Hexagonal Zr2PdAl3 from first principles

The starting structure is a calculated one from the Alexandria database (agm002196134).

Method
We optimised the atoms and lattice with plane-wave r2SCAN in our DFT code, keeping the symmetry. We then ran the hybrid HSE06 (our DFT code) and the hybrid HSEsol+SOC (our DFT code) on the result. For comparison we relaxed it with PBEsol (our DFT code).

Computing times, on virtual CPUs of a shared AMD EPYC server
Method | k-points | One run
r2SCAN (our DFT code) | 7×7×4 | 42 s on 1 CPU
r2SCAN (VASP) | 7×7×4 | not given
PBEsol (our DFT code) | 7×7×4 | 22 s on 1 CPU
r2SCAN (our DFT code, second run) | 7×7×4 | 32 s on 1 CPU
HSE06 (our DFT code) | 7×7×4 | 31 s on 6 CPUs
HSEsol+SOC (our DFT code) | 7×7×4 | 2 min on 16 CPUs
One run is the wall time to compute the 12-atom cell from scratch, at fixed geometry with those k-points, plus any analysis of its bands, orbitals and charges, which differs between methods.

HSE06 tends to make a metal's bands too wide and its moments too large, so a GGA is often nearer to measurement. HSEsol+SOC tends to make a metal's bands too wide and its moments too large, so a GGA is often nearer to measurement. HSEsol is HSE06's screened hybrid on PBEsol in place of PBE. The density of states is a broadened average over interpolated bands, and can be 20% or more from the value at the Fermi level itself.

Structure
The crystal is hexagonal (P63/mmc). Its primitive cell in POSCAR format:
Zr2PdAl3
1.0
5.3547 0 0
-2.6773 4.6373 0
0 0 8.3503
Al Zr Pd
6 4 2
Direct
0.8306 0.6612 0.25
0.1694 0.3388 0.75
0.1694 0.8306 0.75
0.8306 0.1694 0.25
0.3388 0.1694 0.25
0.6612 0.8306 0.75
0.3333 0.6667 0.069
0.6667 0.3333 0.931
0.6667 0.3333 0.569
0.3333 0.6667 0.431
0 0 0
0 0 0.5

Stability
At 0 K, PBEsol finds no imaginary vibration at the zone centre.

Properties
Property | Method and value
Formation energy (eV/atom) | r2SCAN gives −0.751, PBEsol gives −0.714
Volume per atom (Å³) | r2SCAN gives 17.28, PBEsol gives 16.95
Bulk modulus (GPa) | PBEsol gives 133
Density of states within 0.4 eV of E_F (states/eV per atom) | r2SCAN gives 0.81, HSE06 gives 0.68, PBEsol gives 0.83, HSEsol+SOC gives 0.68
Shear modulus (GPa) | PBEsol gives 80
Debye temperature from elasticity (K) | PBEsol gives 469
Highest phonon at Γ (cm⁻¹) | PBEsol gives 445

It has no band gap in r2SCAN, and the states at the Fermi level are mainly Zr d. It has none in HSE06 or HSEsol+SOC either. The force field EAM disagrees on the shear modulus, giving 31 GPa.